Relaxed structures from a DFT study of interstitial H in MgAl2O4 (Fd-3m)

They can include metastable forms and reference structures, such as a clean host or a free molecule. Learned potentials proposed many of the starting structures, and made any amorphous part.

A periodic cell (Al24HMg12O48, charge +1), relaxed in r2SCAN:
85
Lattice="-8.0847 -4.0424 4.0424 -4.0424 4.0424 8.0847 -4.0424 8.0847 -4.0424" pbc="T T T"
Al -4.033 6.06 -2.032
O -5.944 6.173 -1.915
O -9.965 3.91 -0.137
O -4.129 6.175 -0.123
O -5.936 7.976 -0.111
Al -2.03 2.03 -0.004
Al -8.069 4.041 -0.005
Al -6.034 6.066 -0.017
O -3.929 1.91 0.12
O -6.167 4.163 0.116
O -7.975 5.962 0.14
Mg -11.194 4.935 0.847
Mg -7.066 1.011 1.017
Mg -7.079 9.081 1.005
O -3.926 0.108 1.92
O -10.212 1.912 1.893
O -2.126 1.91 1.914
O -7.971 4.181 1.917
O -6.11 5.959 1.907
Al -2.021 0.003 2.02
Al -4.035 2.017 2.029
Al -6.033 4.032 2.021
Al -7.937 6.059 2.024
O -8.199 -0.101 2.126
O -5.951 2.135 2.132
O -12.226 3.933 2.122
O -4.136 3.927 2.136
O -10.248 6.168 2.121
O -8.234 7.915 2.102
H -11.144 6.152 2.552
Mg -5.051 -1.003 3.038
Mg -9.095 3.035 3.025
Mg -5.009 7.093 3.034
O -8.209 -1.898 3.92
O -10.003 -0.103 3.927
O -4.155 2.131 3.943
O -5.95 3.939 3.929
O -8.198 6.154 3.89
O -9.981 7.955 3.923
Al -8.095 0.009 4.038
Al -6.07 2.031 4.034
Al -12.109 4.038 4.033
Al -8.077 8.096 4.034
Al -4.044 4.048 4.052
O -11.973 5.978 4.097
O -6.18 8.189 4.126
O -7.97 9.998 4.128
O -6.18 0.114 4.161
O -7.98 1.917 4.155
O -10.192 4.176 4.164
Al -10.032 6.063 4.179
Mg -11.108 9.099 5.044
Mg -11.112 1.013 5.057
Mg -7.065 5.045 5.056
O -12.005 4.177 5.933
O -7.977 8.19 5.933
O -7.985 0.117 5.966
O -6.177 1.926 5.954
O -3.928 4.16 5.969
O -10.202 5.963 5.995
Al -6.076 0.068 6.054
Al -8.097 2.034 6.064
Al -10.101 4.032 6.087
Al -12.124 6.072 6.072
Al -6.061 8.084 6.056
O -10.001 2.136 6.181
O -8.196 3.94 6.178
O -14.025 6.165 6.151
O -5.962 6.18 6.166
O -12.219 7.971 6.163
Mg -9.156 -0.976 7.08
Mg -5.064 3.042 7.065
Mg -9.072 7.091 7.103
O -8.192 2.134 7.975
O -9.996 3.931 7.985
O -12.225 6.17 7.974
Al -10.103 2.029 8.1
Al -8.082 4.044 8.093
Al -14.13 6.049 8.069
O -10.224 0.123 8.209
O -12.013 1.916 8.201
O -6.166 4.157 8.198
O -10.213 1.914 10.011
Al -10.096 0.002 10.093
Al -12.131 2.034 10.098

A periodic cell (Al24HMg12O48, charge -1), relaxed in r2SCAN:
85
Lattice="-8.0847 -4.0424 4.0424 -4.0424 4.0424 8.0847 -4.0424 8.0847 -4.0424" pbc="T T T"
Al -2.022 4.046 -2.024
Al -4.042 6.071 -2.025
O -5.96 6.175 -1.916
O -10.006 3.906 -0.118
O -4.137 6.155 -0.129
O -5.843 7.979 -0.116
Al -2.022 2.021 -0.005
Al -8.082 4.004 0.002
Al -6.082 6.075 -0.008
O -3.917 1.937 0.091
O -6.161 4.131 0.115
O -7.986 5.836 0.096
Mg -7.067 1.007 1.018
Mg -11.11 5.062 0.985
Mg -7.128 9.043 0.958
O -3.929 0.11 1.792
O -10.214 1.909 1.906
O -2.131 1.915 1.915
O -7.969 4.132 1.922
O -6.184 5.966 1.9
Al -2.031 0.003 2.025
Al -4.036 2.015 2.04
Al -6.064 4.046 2.02
Al -8.091 6.077 2.002
O -8.21 -0.094 2.13
O -5.944 2.123 2.141
O -12.216 3.928 2.1
O -4.162 3.962 2.114
O -9.999 6.176 2.122
O -8.197 7.978 2.248
Mg -9.1 3.034 3.029
Mg -5.064 7.087 3.021
Mg -5.003 -0.949 3.082
O -8.211 -1.9 3.938
O -10.005 -0.102 3.932
O -4.137 2.266 3.943
O -5.968 3.961 3.922
O -8.214 6.152 3.949
H -4.062 0.02 4.044
Al -6.044 2.013 4.046
Al -12.101 4.033 4.023
Al -4.049 4.094 4.036
Al -10.109 6.071 4.042
O -10.027 7.97 3.954
Al -8.121 0.019 4.058
O -10.214 4.153 4.148
O -12.008 5.95 4.143
Al -8.103 8.073 4.073
O -6.298 0.11 4.153
O -7.995 1.94 4.168
O -6.176 8.188 4.164
O -7.983 9.993 4.163
Mg -11.116 1.019 5.052
Mg -7.074 5.059 5.053
Mg -11.142 9.103 5.06
O -12.008 4.146 5.95
O -8.002 0.124 5.982
O -6.167 1.914 5.951
O -3.928 4.19 5.962
Al -12.145 6.048 6.047
O -10.222 5.951 5.955
O -7.978 8.195 5.958
Al -6.057 0.002 6.053
Al -8.089 2.022 6.062
Al -10.109 4.046 6.062
O -10.002 2.143 6.175
O -8.194 3.94 6.165
O -14.06 6.155 6.152
O -5.953 6.184 6.168
O -12.245 7.948 6.162
Mg -9.109 -1.01 7.095
Mg -5.03 3.031 7.061
Mg -9.098 7.074 7.07
O -8.188 2.143 7.959
O -9.996 3.948 7.961
O -12.245 6.149 7.967
Al -10.092 2.047 8.099
Al -8.068 4.06 8.051
Al -14.165 6.048 8.067
O -10.207 0.149 8.199
O -12.013 1.946 8.199
O -6.145 4.164 8.167
O -10.197 1.941 10.014
Al -10.108 0.006 10.104
Al -12.113 2.046 10.119

A periodic cell (Al24HMg12O48, atomic moments summing to 0.7 μB), relaxed in r2SCAN:
85
Lattice="-8.0847 -4.0424 4.0424 -4.0424 4.0424 8.0847 -4.0424 8.0847 -4.0424" pbc="T T T"
Al -2.023 4.046 -2.023
Al -4.041 6.073 -2.02
O -5.956 6.182 -1.909
O -9.996 3.941 -0.108
O -4.151 6.179 -0.112
O -5.926 7.991 -0.103
Al -2.027 2.019 -0.005
Al -8.082 4.042 0.002
Al -6.066 6.073 0
O -3.934 1.914 0.105
O -6.169 4.157 0.111
O -7.983 5.934 0.1
Mg -7.074 1.01 1.011
Mg -11.118 5.06 1.009
Mg -7.036 9.136 1.046
O -3.944 0.101 1.88
O -10.214 1.917 1.916
O -2.137 1.91 1.91
O -7.973 4.157 1.916
O -6.177 5.964 1.907
Al -2.025 0.004 2.021
Al -4.046 2.02 2.02
Al -6.065 4.046 2.019
Al -8.084 6.073 2.018
O -8.2 -0.111 2.126
O -5.953 2.129 2.132
O -12.235 3.939 2.128
O -4.157 3.936 2.123
O -9.993 6.183 2.128
O -8.186 7.991 2.158
Mg -5.091 -1.046 2.992
Mg -9.094 3.038 3.033
Mg -5.056 7.084 3.028
O -8.202 -1.914 3.928
O -10.002 -0.11 3.93
O -4.145 2.16 3.939
O -5.961 3.936 3.927
O -8.197 6.179 3.933
O -9.999 7.982 3.933
Al -8.099 0 4.04
H -4.069 0.026 4.044
Al -6.065 2.021 4.039
Al -12.117 4.051 4.041
Al -4.048 4.053 4.036
Al -10.104 6.073 4.043
O -6.205 0.101 4.141
Al -8.086 8.093 4.052
O -7.979 1.914 4.151
O -10.213 4.161 4.151
O -12.014 5.964 4.153
O -6.172 8.204 4.154
O -7.973 10.007 4.156
Mg -11.121 1.012 5.048
Mg -7.079 5.055 5.048
Mg -11.118 9.103 5.051
O -6.174 1.91 5.947
O -7.98 0.111 5.953
O -12.015 4.161 5.955
O -3.938 4.153 5.95
O -10.211 5.959 5.954
O -7.976 8.203 5.956
Al -6.063 0.004 6.06
Al -8.09 2.02 6.058
Al -10.108 4.046 6.062
Al -12.115 6.073 6.067
O -10.001 2.134 6.165
O -8.197 3.932 6.167
O -14.02 6.192 6.191
O -5.962 6.176 6.168
O -12.235 7.983 6.173
Mg -9.098 -1.01 7.072
Mg -5.055 3.032 7.071
Mg -9.094 7.08 7.075
O -8.2 2.129 7.967
O -10.001 3.932 7.969
O -12.231 6.181 7.98
Al -10.113 2.02 8.07
Al -8.087 4.042 8.071
Al -14.145 6.073 8.096
O -10.219 0.11 8.189
O -12.026 1.913 8.186
O -6.174 4.153 8.189
O -10.237 1.901 9.975
Al -10.107 0.004 10.104
Al -12.142 2.02 10.099

A periodic cell (Al24HMg12O48, charge +1), relaxed in r2SCAN:
85
Lattice="-8.0847 -4.0424 4.0424 -4.0424 4.0424 8.0847 -4.0424 8.0847 -4.0424" pbc="T T T"
Al -4.052 6.076 -2.024
O -5.972 6.184 -1.915
O -10.017 3.961 -0.123
O -4.171 6.188 -0.111
O -5.97 7.996 -0.122
Al -2.022 2.033 -0.02
Al -8.103 4.055 -0.014
Al -6.073 6.09 -0.02
O -3.939 1.927 0.115
O -6.178 4.149 0.132
O -7.973 5.947 0.116
Mg -11.138 5.065 1.009
Mg -7.096 9.117 0.992
O -3.963 0.13 1.923
O -10.227 1.929 1.903
O -2.119 1.93 1.906
O -7.961 4.153 1.912
O -6.19 6.01 1.9
Al -2.023 0.006 2.018
Al -3.964 2.049 2.005
Al -6.083 4.183 2.013
Al -8.109 6.092 2.015
O -8.213 -0.098 2.118
O -5.981 1.911 2.11
O -12.25 3.941 2.126
O -4.221 3.915 2.1
O -10.005 6.188 2.113
O -8.213 7.998 2.117
H -5.85 0.991 2.437
Mg -5.044 -1.075 3.034
Mg -9.107 3.043 3.027
Mg -5.073 7.111 3.018
O -8.201 -1.896 3.917
O -10.008 -0.096 3.928
O -4.192 2.156 3.907
O -5.99 3.928 3.882
O -8.203 6.189 3.916
O -10.008 7.984 3.925
Al -8.1 0.016 4.028
Al -12.139 4.06 4.035
Al -4.053 4.062 4.032
Al -10.115 6.077 4.037
Al -8.099 8.102 4.036
O -6.163 0.146 4.105
O -10.226 4.167 4.142
O -12.025 5.97 4.138
O -6.182 8.221 4.146
O -7.972 1.934 4.157
Al -6.086 2.078 4.156
O -7.991 10.01 4.151
Mg -11.139 1.018 5.041
Mg -7.098 5.07 5.043
Mg -11.122 9.108 5.038
O -7.967 0.121 5.931
O -3.964 4.163 5.93
O -10.228 5.972 5.947
O -7.987 8.209 5.948
O -6.183 1.93 5.983
Al -10.118 4.058 6.042
O -12.029 4.178 5.951
Al -12.148 6.093 6.032
Al -6.07 0.006 6.069
Al -8.113 2.03 6.071
Al -6.086 8.1 6.057
O -10.014 2.136 6.16
O -8.206 3.941 6.167
O -14.064 6.198 6.151
O -5.97 6.182 6.16
O -12.256 8.003 6.156
Mg -9.084 -0.987 7.066
Mg -5.058 3.059 7.095
Mg -9.104 7.086 7.067
O -12.278 6.215 7.937
O -8.215 2.141 7.971
O -10.011 3.938 7.955
Al -10.124 2.029 8.068
Al -8.101 4.054 8.077
Al -14.183 6.092 8.068
O -10.243 0.119 8.165
O -12.044 1.924 8.17
O -6.194 4.168 8.202
Mg -11.267 4.992 8.938
O -10.242 1.921 9.974
Al -10.127 0.013 10.09
Al -12.148 2.031 10.094

A periodic cell (Al24HMg12O48, charge +1), relaxed in r2SCAN:
85
Lattice="-8.0847 -4.0424 4.0424 -4.0424 4.0424 8.0847 -4.0424 8.0847 -4.0424" pbc="T T T"
Al -2.051 4.046 -1.994
Al -4.068 6.041 -2.048
O -5.97 6.181 -1.909
O -9.992 3.922 -0.106
O -4.154 6.225 -0.119
O -5.916 7.992 -0.109
Al -2.049 2.015 -0.008
Al -8.09 4.041 0.009
Al -6.077 6.064 -0.013
O -3.962 1.897 0.104
O -6.177 4.16 0.114
O -7.977 5.96 0.12
Mg -7.086 0.998 1.019
Mg -11.106 5.075 0.958
Mg -7.094 9.084 1.016
O -3.952 0.101 1.91
O -10.245 1.918 1.923
O -2.151 1.896 1.903
O -7.97 4.16 1.922
O -6.154 5.983 1.914
Al -2.058 -0.004 1.984
Al -4.061 2.015 2.019
O -12.254 3.935 2.028
Al -6.062 4.032 2.025
Al -8.098 6.063 2.026
O -8.218 -0.117 2.128
O -5.97 2.127 2.134
O -4.161 3.925 2.137
O -10.013 6.151 2.149
O -8.214 7.962 2.144
Mg -5.065 -1.013 3.037
Mg -9.095 3.023 3.028
Mg -5.193 6.931 3.297
Al -12.091 4.087 3.811
O -8.224 -1.913 3.929
O -10.02 -0.117 3.934
O -4.168 2.114 3.935
O -5.957 3.936 3.939
Al -8.103 -0.007 4.042
Al -6.078 2.007 4.046
O -8.203 6.159 3.952
O -10.021 7.95 3.952
Al -4.042 4.009 4.059
Al -10.112 6.058 4.056
Al -8.119 8.083 4.056
O -8.002 9.983 4.15
O -6.192 0.093 4.158
O -7.99 1.903 4.157
O -10.261 4.13 4.16
O -12.041 5.913 4.163
O -6.222 8.212 4.192
Mg -11.144 1.003 5.043
Mg -7.095 5.018 5.077
Mg -11.133 9.1 5.053
H -12.775 3.518 5.557
O -7.992 0.091 5.959
O -6.19 1.895 5.959
O -3.938 4.13 5.975
O -10.289 5.877 5.974
O -8.018 8.189 5.974
Al -6.084 -0.013 6.066
Al -8.096 1.993 6.068
Al -10.083 3.99 6.067
O -12.136 4.056 6.072
Al -12.169 6.104 6.072
O -10.02 2.112 6.174
O -8.216 3.908 6.17
O -14.047 6.16 6.179
O -5.969 6.17 6.154
O -12.239 7.974 6.176
Mg -9.12 -1.024 7.068
Mg -5.075 3.022 7.077
Mg -9.14 7.043 7.072
O -8.214 2.119 7.974
O -10.028 3.911 7.966
O -12.248 6.161 7.975
Al -10.111 1.995 8.099
Al -8.112 4.03 8.085
Al -14.167 6.063 8.097
O -10.215 0.085 8.212
O -11.999 1.864 8.235
O -6.21 4.145 8.175
O -10.22 1.897 10.015
Al -10.121 -0.005 10.117
Al -12.131 2.003 10.131

A periodic cell (Al24HMg12O48, atomic moments summing to 0.7 μB), relaxed in r2SCAN:
85
Lattice="-8.0847 -4.0424 4.0424 -4.0424 4.0424 8.0847 -4.0424 8.0847 -4.0424" pbc="T T T"
Al -4.026 6.099 -2.025
O -5.939 6.209 -1.921
O -9.98 3.969 -0.124
O -4.14 6.211 -0.119
O -5.942 8.014 -0.121
Al -2.005 2.059 -0.014
Al -8.071 4.081 -0.014
Al -6.052 6.101 -0.014
O -3.915 1.946 0.089
O -6.16 4.189 0.093
O -7.964 5.992 0.091
Mg -7.06 1.049 0.997
Mg -11.105 5.086 0.995
Mg -7.061 9.138 0.996
O -3.925 0.151 1.899
O -10.196 1.95 1.904
O -2.119 1.95 1.9
O -7.964 4.194 1.894
O -6.162 5.995 1.894
Al -10.087 0.046 2.01
Al -2.012 0.038 2.02
Al -4.027 2.061 2.005
Al -6.049 4.081 1.998
Al -8.074 6.106 1.998
O -8.175 -0.067 2.12
O -5.938 2.168 2.112
O -12.222 3.968 2.12
O -4.136 3.968 2.112
O -9.989 6.212 2.111
O -8.181 8.016 2.113
Mg -5.044 -0.97 3.016
Mg -9.079 3.075 3.022
Mg -5.041 7.111 3.016
O -8.183 -1.878 3.916
O -9.975 -0.068 3.922
O -4.141 2.174 3.919
O -5.946 3.979 3.89
O -8.195 6.224 3.903
O -9.985 8.016 3.919
Al -8.067 0.036 4.029
Al -6.049 2.063 4.028
Al -12.116 4.082 4.025
Al -4.032 4.084 4.028
Al -10.101 6.106 4.025
Al -8.07 8.122 4.029
O -6.167 0.146 4.133
O -7.957 1.956 4.143
O -10.209 4.195 4.136
O -12.008 5.993 4.136
O -6.156 8.232 4.137
O -7.946 10.023 4.154
Mg -11.101 1.046 5.039
Mg -7.078 5.133 5.002
Mg -11.105 9.14 5.037
O -7.964 0.146 5.938
O -6.149 1.92 5.946
O -12.01 4.193 5.937
O -3.894 4.187 5.941
O -10.209 5.997 5.937
O -7.961 8.231 5.943
Al -6.052 0.03 6.048
Al -8.073 2.058 6.047
Al -10.111 4.082 6.049
Al -12.116 6.105 6.047
O -8.217 3.985 6.143
H -6.236 3.989 6.148
O -9.987 2.17 6.158
O -14.024 6.212 6.161
O -5.94 6.237 6.153
O -12.222 8.016 6.158
Mg -9.085 -0.97 7.057
Mg -4.995 3.046 7.084
Mg -9.079 7.108 7.059
O -8.178 2.179 7.953
O -9.987 3.971 7.961
O -12.22 6.212 7.959
Al -10.094 2.06 8.067
Al -8.074 4.083 8.069
Al -14.125 6.099 8.075
O -10.199 0.152 8.175
O -12.007 1.949 8.181
O -6.151 4.181 8.213
O -10.198 1.954 9.976
Al -10.085 0.041 10.087
Al -12.114 2.058 10.09

A periodic cell (Al52HMg26O104, charge +1), relaxed in r2SCAN:
183
Lattice="12.1271 4.0424 0 4.0424 0 12.1271 0 -12.1271 4.0424" pbc="T T T"
Mg 9.106 1.013 1.01
O 1.918 -2.126 1.906
O 9.999 -2.128 1.911
O 4.151 0.135 1.92
O 12.24 0.112 1.906
Al 2.024 -4.04 2.018
Al 8.091 -2.023 2.021
Al 6.091 -0.016 2.017
Al 12.133 2.015 2.019
O 3.933 -4.154 2.132
O 6.174 -1.909 2.127
O 7.987 -0.113 2.128
O 10.225 2.138 2.131
Mg 7.071 -5.053 3.031
Mg 3.032 -1.006 3.035
Mg 11.119 -1.008 3.029
O 6.172 -8.203 3.937
O 3.926 -5.957 3.937
O 12.007 -5.94 3.92
O 2.13 -4.148 3.93
O 10.214 -4.146 3.933
O 7.974 -1.907 3.93
O 6.179 -0.105 3.923
O 12.031 2.14 3.931
Al 8.09 -8.084 4.038
Al 2.017 -6.051 4.034
Al 10.096 -6.056 4.033
Al 4.043 -4.04 4.04
Al 12.119 -4.032 4.038
Al 6.066 -2.021 4.042
Al 8.095 0.001 4.041
Al 10.115 2.025 4.043
O 10.011 -7.97 4.149
O 8.194 -6.174 4.148
O 4.143 -10.21 4.185
O 1.908 -7.972 4.165
O 5.953 -3.931 4.15
O 4.154 -2.125 4.151
O 12.238 -2.127 4.157
O 1.929 0.135 4.171
O 10.005 0.115 4.152
O 8.206 1.914 4.152
Mg 0.93 -11.243 4.885
Mg 5.041 -7.086 5.051
Mg 9.088 -3.027 5.051
Mg 5.064 0.997 5.057
Mg 13.139 1.008 5.054
O 8.204 -7.971 5.947
O 9.998 -6.17 5.949
O 4.152 -3.927 5.95
O 8.196 0.115 5.95
O 6.006 -10.215 5.955
O 1.912 -6.157 5.96
O 12.228 -3.925 5.968
O 5.955 -2.127 5.951
O 10.001 1.917 5.952
Al 4.179 -10.116 6.068
Al 10.108 -8.081 6.062
Al 2.006 -8.015 6.059
Al 8.08 -6.062 6.058
Al 6.062 -4.042 6.059
Al 4.046 -2.019 6.063
Al 12.111 -2.006 6.065
Al 10.106 0.006 6.063
Al 8.088 2.023 6.061
Al 14.146 4.025 6.091
O 1.878 -10.006 6.161
O 3.888 -8.26 6.152
O 12.03 -8.187 6.174
O 6.165 -5.962 6.167
O 7.973 -4.154 6.173
O 2.129 -1.911 6.175
O 10.209 -1.909 6.173
O 3.928 -0.104 6.178
O 12.016 -0.106 6.173
H 13.111 -5.997 6.588
Mg 7.11 -9.083 7.083
Mg 3.034 -5.032 7.076
Mg 11.055 -5.018 7.083
Mg 7.079 -1.009 7.069
O 3.92 -10.02 7.939
O 2.137 -8.221 7.972
O 10.228 -8.183 7.973
O 7.971 -5.957 7.97
O 6.166 -4.157 7.969
O 3.932 -1.909 7.975
O 12.014 -1.912 7.973
O 10.215 -0.107 7.972
Al 4.043 -8.075 8.084
Al 12.134 -8.089 8.086
Al 6.062 -6.065 8.075
Al 8.072 -4.038 8.088
Al 10.099 -2.012 8.087
Al 4.045 -0.002 8.091
Al 12.124 0.003 8.085
Al 14.148 2.017 8.088
Al 2.084 -10.106 8.237
O 5.94 -7.987 8.175
O 4.143 -6.185 8.176
O 12.273 -6.149 8.151
O 9.979 -3.92 8.207
O 8.19 -2.128 8.196
O 5.957 0.111 8.19
O 14.035 0.111 8.194
O 12.235 1.915 8.191
Mg 9.093 -7.074 9.094
Mg 5.056 -3.03 9.092
Mg 13.134 -3.03 9.093
Mg 9.098 1.016 9.086
O 4.144 -7.988 9.982
O 12.237 -7.954 9.988
O 5.945 -6.183 9.982
O 8.188 -3.934 9.998
O 9.997 -2.129 9.998
O 4.161 0.111 10.009
O 12.234 0.111 9.993
O 14.036 1.906 9.991
Al 6.062 -8.09 10.101
O 14.042 -6.168 10.051
Al 4.038 -6.064 10.101
Al 12.114 -6.056 10.128
Al 10.099 -4.037 10.111
Al 8.091 -2.022 10.104
Al 6.08 -0.007 10.086
Al 14.146 -0.003 10.104
Al 12.129 2.021 10.099
O 6.171 -9.996 10.209
O 7.97 -8.193 10.208
O 10.218 -5.952 10.206
O 3.934 -4.154 10.208
O 12.019 -4.157 10.211
O 6.184 -1.916 10.208
O 14.258 -1.914 10.21
O 7.99 -0.106 10.213
O 10.213 2.131 10.218
Mg 11.117 -9.088 11.114
Mg 7.068 -5.063 11.109
Mg 11.118 -1.01 11.115
Mg 15.149 3.018 11.102
Mg 3.047 -9.077 11.154
O 7.974 -9.993 12.012
O 6.167 -8.195 12.012
O 14.257 -8.198 12.028
O 3.933 -5.957 12.01
O 12.012 -5.953 12.022
O 10.215 -4.155 12.015
O 7.988 -1.913 12.018
O 6.207 -0.133 11.992
O 14.262 -0.109 12.013
O 12.028 2.131 12.011
Al 6.069 -10.105 12.127
Al 8.082 -8.084 12.124
Al 10.1 -6.063 12.13
Al 4.044 -4.043 12.121
Al 12.124 -4.038 12.131
Al 6.079 -2.04 12.116
Al 14.148 -2.018 12.126
Al 8.099 -0.007 12.12
Al 10.129 2.019 12.112
O 4.159 -10.219 12.242
O 9.993 -7.973 12.235
O 8.191 -6.175 12.235
O 5.955 -3.937 12.233
O 14.034 -3.925 12.241
O 4.162 -2.12 12.233
O 12.237 -2.13 12.236
O 9.999 0.116 12.24
Mg 5.055 -7.07 13.135
Mg 13.134 -7.072 13.142
Mg 9.099 -3.039 13.14
O 5.959 -10.218 14.044
O 8.192 -7.976 14.038
O 9.992 -6.175 14.04
O 12.235 -3.931 14.04
Al 4.041 -10.098 14.139
Al 10.104 -8.083 14.147
Al 8.083 -6.064 14.148
Al 14.146 -4.036 14.148
O 3.934 -8.188 14.257
O 12.015 -8.195 14.259
O 6.172 -5.952 14.258
O 14.257 -5.947 14.252
Mg 7.074 -9.09 15.163

A periodic cell (Al52HMg26O104, charge -1), relaxed in r2SCAN:
183
Lattice="12.1271 4.0424 0 4.0424 0 12.1271 0 -12.1271 4.0424" pbc="T T T"
Al 6.07 2.019 0.001
Mg 9.095 1.003 1.006
O 1.909 -2.133 1.908
O 9.997 -2.128 1.912
O 4.159 0.105 1.904
O 12.232 0.109 1.901
Al 2.019 -4.042 2.017
Al 8.088 -2.021 2.027
Al 6.067 -0.003 2.018
Al 12.12 2.016 2.013
O 3.931 -4.148 2.128
O 6.173 -1.912 2.135
O 7.976 -0.111 2.135
O 10.21 2.126 2.125
Mg 7.074 -5.058 3.039
Mg 3.04 -1.014 3.025
Mg 11.112 -1.002 3.03
O 6.18 -8.193 3.936
O 12.024 -5.956 3.912
O 3.935 -5.945 3.929
O 2.135 -4.146 3.927
O 10.215 -4.145 3.915
O 7.977 -1.915 3.937
O 6.174 -0.115 3.932
O 12.015 2.115 3.926
Al 2.021 -6.06 4.04
Al 4.04 -4.04 4.04
Al 12.143 -4.027 4.011
Al 6.065 -2.024 4.044
Al 8.081 -0.002 4.045
Al 10.098 2.017 4.037
O 4.16 -10.222 4.149
Al 8.091 -8.076 4.052
O 1.94 -7.958 4.129
Al 10.119 -6.049 4.056
O 12.252 -2.102 4.129
O 9.986 0.111 4.149
O 8.186 1.91 4.149
O 10.003 -7.964 4.161
O 8.203 -6.166 4.162
O 5.949 -3.933 4.15
O 4.155 -2.133 4.152
O 1.938 0.084 4.164
Mg 5.055 -7.069 5.045
Mg 0.998 -11.107 5.061
Mg 9.104 -3.041 5.06
Mg 5.059 1.005 5.056
Mg 13.146 1.014 5.05
O 12.239 -3.932 5.834
O 5.965 -10.223 5.948
O 8.187 0.113 5.949
O 9.988 1.917 5.948
O 8.203 -7.964 5.959
O 1.914 -6.17 5.955
O 10.015 -6.153 5.972
O 4.148 -3.935 5.955
O 5.95 -2.131 5.953
Al 4.047 -10.107 6.063
O 3.959 -8.209 6.148
Al 2.013 -8.084 6.074
Al 10.117 -8.071 6.074
Al 8.098 -6.048 6.076
Al 6.058 -4.046 6.062
Al 4.043 -2.022 6.067
Al 12.129 -2.028 6.076
Al 2.024 -0.002 6.063
Al 10.104 0.004 6.064
O 2.133 -9.997 6.171
O 12.021 -8.216 6.166
O 6.173 -5.953 6.17
O 7.954 -4.143 6.169
O 2.14 -1.915 6.18
O 10.217 -1.91 6.175
O 3.941 -0.111 6.179
O 12.004 -0.082 6.15
Mg 7.079 -9.094 7.065
Mg 3.026 -5.057 7.088
Mg 11.175 -4.992 7.134
Mg 7.069 -1.003 7.072
O 3.958 -10.024 7.961
O 2.252 -8.197 7.975
O 10.209 -8.215 7.977
O 7.956 -5.954 7.98
O 6.159 -4.147 7.976
O 3.942 -1.907 7.979
O 12.019 -1.786 7.978
O 10.19 -0.082 7.964
Al 2.012 -10.098 8.083
Al 4.074 -8.1 8.073
Al 12.139 -8.118 8.095
Al 6.064 -6.063 8.085
Al 8.052 -4.025 8.098
H 12.123 -4.038 8.086
Al 10.116 -2.028 8.087
Al 4.046 0.004 8.083
Al 12.115 0.037 8.075
Al 14.157 2.028 8.091
O 5.968 -7.978 8.195
O 12.237 -6.295 8.192
O 4.171 -6.172 8.19
O 9.873 -3.931 8.195
O 8.169 -2.102 8.21
O 5.954 0.118 8.196
O 14.046 0.134 8.193
O 12.24 1.93 8.201
Mg 13.079 -3.091 9.037
Mg 9.1 -7.068 9.083
Mg 5.048 -3.031 9.105
Mg 9.088 1.016 9.102
O 4.172 -7.982 10.001
O 12.25 -8 10.019
O 5.954 -6.172 10
O 14.039 -6.175 9.996
O 8.168 -3.917 10.023
O 9.996 -2.129 9.998
O 4.152 0.113 9.992
O 12.233 0.134 10.004
O 14.044 1.919 10.003
Al 8.085 -10.103 10.103
Al 6.069 -8.08 10.108
Al 4.029 -6.077 10.094
Al 12.126 -6.055 10.095
Al 10.115 -4.043 10.096
Al 8.081 -2.018 10.107
Al 6.061 0.005 10.11
Al 14.137 -0.011 10.096
Al 12.134 2.029 10.114
O 6.177 -9.994 10.217
O 7.979 -8.191 10.216
O 10.214 -5.956 10.215
O 3.924 -4.161 10.211
O 6.162 -1.902 10.223
O 14.239 -1.929 10.198
O 7.97 -0.103 10.224
O 10.219 2.135 10.22
O 12.017 -4.153 10.337
Mg 3.024 -9.084 11.11
Mg 11.108 -9.096 11.119
Mg 7.072 -5.057 11.125
Mg 11.13 -1.018 11.108
Mg 15.16 3.041 11.122
O 7.973 -9.993 12.018
O 6.178 -8.193 12.02
O 14.269 -8.194 12.021
O 3.924 -5.959 12.009
O 12.003 -5.982 12.041
O 10.188 -4.167 12.041
O 7.969 -1.903 12.021
O 6.166 -0.103 12.023
O 14.252 -0.119 12.009
O 12.023 2.139 12.024
Al 6.062 -10.101 12.127
Al 8.087 -8.085 12.13
Al 10.106 -6.065 12.13
Al 4.036 -4.049 12.119
Al 6.059 -2.017 12.127
Al 14.135 -2.034 12.115
Al 8.086 0.001 12.127
O 4.151 -10.21 12.233
O 9.992 -7.98 12.243
O 8.192 -6.18 12.241
Al 12.112 -4.056 12.159
O 5.947 -3.932 12.234
O 4.147 -2.137 12.231
O 10.005 0.105 12.232
O 14.04 -3.938 12.256
O 12.23 -2.128 12.258
Mg 5.054 -7.068 13.131
Mg 13.142 -7.081 13.141
Mg 9.089 -3.026 13.137
O 5.954 -10.213 14.036
O 8.196 -7.977 14.042
O 9.993 -6.178 14.049
Al 4.039 -10.105 14.143
Al 8.085 -6.062 14.149
Al 14.149 -4.041 14.149
O 12.233 -3.934 14.051
O 3.937 -8.192 14.246
Al 10.107 -8.083 14.153
O 6.177 -5.947 14.248
O 12.022 -8.192 14.269
O 14.258 -5.955 14.258
Mg 7.081 -9.1 15.16
